Relaxed structures: Tl5RbCl5Br

One point defect at a time was put into Tl5RbCl5Br: Cl vacancy (site 1 of 3); Br-on-Cl antisite (site 1 of 3). The perfect cell has 24 atoms. Its lattice was held, and the atoms relaxed.

Tl5RbCl5Br (Pmmm), relaxed in PBE:
{"group": "Pmmm", "cell": {"a": 4.657, "b": 6.637, "c": 13.986}, "sites": [["Br", "1d", 0.5, 0, 0.5], ["Cl", "1e", 0, 0.5, 0], ["Cl", "2r", 0, 0.5, 0.3279], ["Cl", "2s", 0.5, 0, 0.1633], ["Rb", "1h", 0.5, 0.5, 0.5], ["Tl", "1a", 0, 0, 0], ["Tl", "2q", 0, 0, 0.3244], ["Tl", "2t", 0.5, 0.5, 0.1644]]}

A neutral Cl vacancy (site 1 of 3) in Tl5RbCl5Br (Pmmm), 24-atom cell, spin-polarized, relaxed in PBE:
23
Lattice="-4.6565 6.6366 0 -4.6565 -6.6366 0 4.6565 0 13.9858" pbc="T T T"
Tl -2.362 -3.312 2.232
Tl -2.31 3.324 2.237
Cl -6.982 -0.028 2.256
Cl -2.332 -0.029 2.255
Tl -4.657 0.003 4.517
Tl -0.002 -0.01 4.516
Cl -4.659 3.321 4.498
Cl -4.664 -3.315 4.553
Rb -2.333 -3.317 6.988
Br -6.984 0.001 6.989
Br -2.327 0.001 6.992
Rb -2.333 3.319 6.992
Cl -0.008 -3.315 9.427
Tl -4.658 -0.01 9.464
Tl -0.001 0.003 9.463
Cl -0.002 3.321 9.483
Tl -2.31 -3.312 11.743
Cl -2.325 -0.028 11.724
Cl 2.324 -0.029 11.726
Tl -2.362 3.325 11.748
Tl -0.001 -6.61 13.983
Tl -0.003 -0.099 13.983
Cl -0.01 3.39 13.983

A neutral Br-on-Cl antisite (site 1 of 3) in Tl5RbCl5Br (Pmmm), 24-atom cell, relaxed in PBE:
{"group": "Fmmm", "cell": {"a": 9.313, "b": 13.273, "c": 27.972}, "sites": [["Br", "4a", 0, 0, 0], ["Br", "8f", 0.25, 0.25, 0.25], ["Cl", "4b", 0, 0, 0.5], ["Cl", "8i", 0, 0, 0.1642], ["Cl", "8i", 0, 0, 0.3345], ["Cl", "16j", 0.25, 0.25, 0.0821], ["Rb", "8d", 0.25, 0, 0.25], ["Tl", "8h", 0, 0.245, 0.5], ["Tl", "16m", 0, 0.2488, 0.1624], ["Tl", "16n", 0.246, 0, 0.4159]]}
